Relaxed structures: PbS

The amount of Au in PbS was varied, by putting it in place of one Pb atom in cells of 32, 16 and 8 atoms. In each cell the atoms and the lattice relaxed.

Au substituting for Pb in PbS (Fm-3m), 6.25% Au, relaxed in PBE (VASP):
{"group": "Fmm2", "cell": {"a": 11.97, "b": 16.98, "c": 17.124}, "sites": [["Au", "4a", 0, 0, 0.9122], ["Pb", "4a", 0, 0, 0.2495], ["Pb", "4a", 0, 0, 0.4977], ["Pb", "4a", 0, 0, 0.7369], ["Pb", "8c", 0, 0.2474, 0.2488], ["Pb", "8c", 0, 0.2498, 0.0075], ["Pb", "16e", 0.2446, 0.1204, 0.1218], ["Pb", "16e", 0.2497, 0.126, 0.8759], ["S", "8b", 0.25, 0.25, 0.0031], ["S", "8b", 0.25, 0.25, 0.2581], ["S", "8c", 0, 0.1248, 0.6298], ["S", "8c", 0, 0.1252, 0.3791], ["S", "8c", 0, 0.1293, 0.1332], ["S", "8c", 0, 0.1345, 0.8885], ["S", "8d", 0.2473, 0, 0.5067], ["S", "8d", 0.2499, 0, 0.2519]]}

Au substituting for Pb in PbS (Fm-3m), 6.25% Au, relaxed in AM05 (SIESTA):
{"group": "Fmm2", "cell": {"a": 11.841, "b": 16.832, "c": 16.86}, "sites": [["Au", "4a", 0, 0, 0.9253], ["Pb", "4a", 0, 0, 0.2493], ["Pb", "4a", 0, 0, 0.4994], ["Pb", "4a", 0, 0, 0.7435], ["Pb", "8c", 0, 0.2473, 0.2487], ["Pb", "8c", 0, 0.2495, 0.5059], ["Pb", "16e", 0.2457, 0.1224, 0.1238], ["Pb", "16e", 0.2487, 0.1245, 0.8771], ["S", "8b", 0.25, 0.25, 0.003], ["S", "8b", 0.25, 0.25, 0.2528], ["S", "8c", 0, 0.1236, 0.6294], ["S", "8c", 0, 0.1245, 0.3779], ["S", "8c", 0, 0.1288, 0.131], ["S", "8c", 0, 0.1336, 0.8859], ["S", "8d", 0.2491, 0, 0.0026], ["S", "8d", 0.2497, 0, 0.7526]]}

Au substituting for Pb in PbS (Fm-3m), 12.5% Au, relaxed in PBE (VASP):
16
Lattice="0 6.0078 6.0078 5.9725 -0.0727 6.0804 5.8987 6.0067 0.0011" pbc="T T T"
S 5.902 6.289 2.944
S 3.02 3.066 2.958
Pb 5.944 2.877 3.147
Pb 8.888 5.993 3.094
S 5.902 9.089 5.743
S 5.928 3.158 5.959
S 2.75 6.02 6.012
S 8.701 5.994 6.038
Pb 8.888 8.938 6.039
Pb 8.902 2.93 6.078
Pb 5.867 5.97 6.062
Au 6.21 11.078 6.962
S 5.928 6.073 8.874
Pb 5.988 3.066 8.967
S 8.931 9.022 9.018
Pb 8.902 5.954 9.102

Au substituting for Pb in PbS (Fm-3m), 12.5% Au, relaxed in AM05 (SIESTA):
16
Lattice="0 5.9429 5.9429 5.9236 -0.0609 6.0038 5.8459 5.9266 0.0163" pbc="T T T"
S 2.966 3.017 2.942
S 5.814 6.136 2.943
Pb 5.889 2.902 3.057
Pb 8.81 5.923 3.06
S 5.814 8.959 5.766
S 5.862 3.09 5.911
S 2.753 5.955 5.947
Pb 8.818 2.915 6.006
Pb 5.831 5.897 6.005
S 8.656 5.911 5.991
Pb 8.81 8.842 5.98
Au 6.266 11.098 6.747
S 5.862 5.991 8.812
Pb 5.932 3.004 8.898
S 8.836 8.913 8.933
Pb 8.818 5.896 8.987

Au substituting for Pb in PbS (Fm-3m), 25% Au, relaxed in PBE (VASP):
8
Lattice="0.1398 -6.0586 0.0927 0.1398 -0.0927 6.0586 -5.8911 0.1398 -0.1398" pbc="T T T"
Pb -2.848 -2.895 -0.007
S -2.629 -0.057 0.028
S -5.699 -3.073 0.221
Pb -2.848 -0.022 2.866
S -5.699 -0.249 3.044
S -2.877 -3.17 3.141
Pb 0.137 -3.161 3.132
Au -0.075 -5.389 5.36

Au substituting for Pb in PbS (Fm-3m), 25% Au, relaxed in LDA (ABINIT):
8
Lattice="0.1158 -5.835 0.0245 0.1158 -0.0245 5.835 -5.7258 0.1139 -0.1139" pbc="T T T"
Pb -2.77 -2.84 0.012
S -2.596 -0.027 -0.001
S -5.531 -2.935 0.171
Pb -2.77 -0.04 2.811
S -5.531 -0.199 2.907
S -2.823 -3.006 2.978
Pb 0.094 -3.032 3.004
Au -0.101 -5.162 5.134

Au substituting for Pb in PbS (Fm-3m), 25% Au, relaxed in r2SCAN (GPAW):
8
Lattice="0.1434 -5.9766 0.058 0.1434 -0.058 5.9766 -5.8444 0.1417 -0.1417" pbc="T T T"
Pb -2.831 -2.862 -0.01
S -2.655 -0.048 0.02
S -5.622 -2.999 0.2
Pb -2.831 -0.019 2.833
S -5.622 -0.229 2.97
S -2.864 -3.087 3.058
Pb 0.13 -3.105 3.076
Au -0.038 -5.309 5.28

Au substituting for Pb in PbS (Fm-3m), 25% Au, relaxed in AM05 (SIESTA):
8
Lattice="0.1094 -5.9419 0.036 0.1094 -0.036 5.9419 -5.8333 0.108 -0.108" pbc="T T T"
Pb -2.827 -2.896 0.001
S -2.675 -0.01 -0.019
S -5.653 -3.003 0.173
Pb -2.827 -0.03 2.868
S -2.848 -3.068 3.039
S -5.653 -0.202 2.974
Pb 0.107 -3.087 3.059
Au -0.117 -5.325 5.297
